Orthorhombic CsPbCl2F from first principles

This crystal was modelled from CsPbBr3 (Pm-3m) by replacing Br by F, then relaxing it anew from a structure of space group Amm2, then replacing 66.7% of the F by Cl in an ordered pattern.

Method
PBE: plane-wave DFT (VASP), gave the structure
HSE06@PBE: hybrid DFT (GPAW), at the PBE geometry
PET-MAD-S 1.6: machine-learned potential, relaxed for itself

Computing times, on virtual CPUs of a shared server
Method | k-points | One run
PBE (VASP) | 5×4×4 | not given
r2SCAN (GPAW) | 5×4×4 | 7.1 min on 8 CPUs
HSE06@PBE (GPAW) | 3×2×2 | 1.8 min on 4 CPUs
PET-MAD-S 1.6 | n/a | under 1 s on 1 CPU
One run is the wall time to compute the 10-atom cell from scratch, at fixed geometry with those k-points, plus any analysis of its bands, orbitals and charges, which differs between methods.

A machine-learned potential finds that this structure, once disturbed, distorts and gains at least 10 meV per atom. The HSE06@PBE k-mesh misses a band edge, which was reached by a step of 0.46 eV along the PBE bands. Spin-orbit coupling is left out of the properties listed below, though the crystal holds Pb.

Properties
Band gap (eV): PBE gives 2.42, HSE06@PBE gives 3.28
Volume per atom (Å³): PBE gives 32.56, PET-MAD-S 1.6 gives 31.18
Bulk modulus (GPa): PET-MAD-S 1.6 gives 23
Harmonic-mean electron mass (m_e): PBE gives 0.327
Harmonic-mean hole mass (m_e): PBE gives 0.28

In PBE the gap is direct in this ordered cell; the valence edge is mainly Cl p, Pb s and F p; the conduction edge is mainly Pb p. mBJ in the program VASP has no result, as it failed a test of convergence.

Stability
At 0 K, PET-MAD-S 1.6 finds it unstable, with imaginary vibration at the zone centre (down to 38i cm⁻¹).

Structure
The crystal is orthorhombic (Cmmm). Its primitive cell in fractional coordinates:
a, b, c = 5.835, 7.542, 7.542 Å; α, β, γ = 101.16°, 90°, 90°
F 0 0.2253 0.7603
F 0 0.7603 0.2253
Cl 0.5 0.4928 0.9928
Cl 0.5 0.9928 0.4928
Cl 0 0.2587 0.2587
Cl 0 0.7269 0.7269
Cs 0.5 0.4928 0.4928
Cs 0.5 0.9928 0.9928
Pb 0 0.9928 0.4928
Pb 0 0.4928 0.9928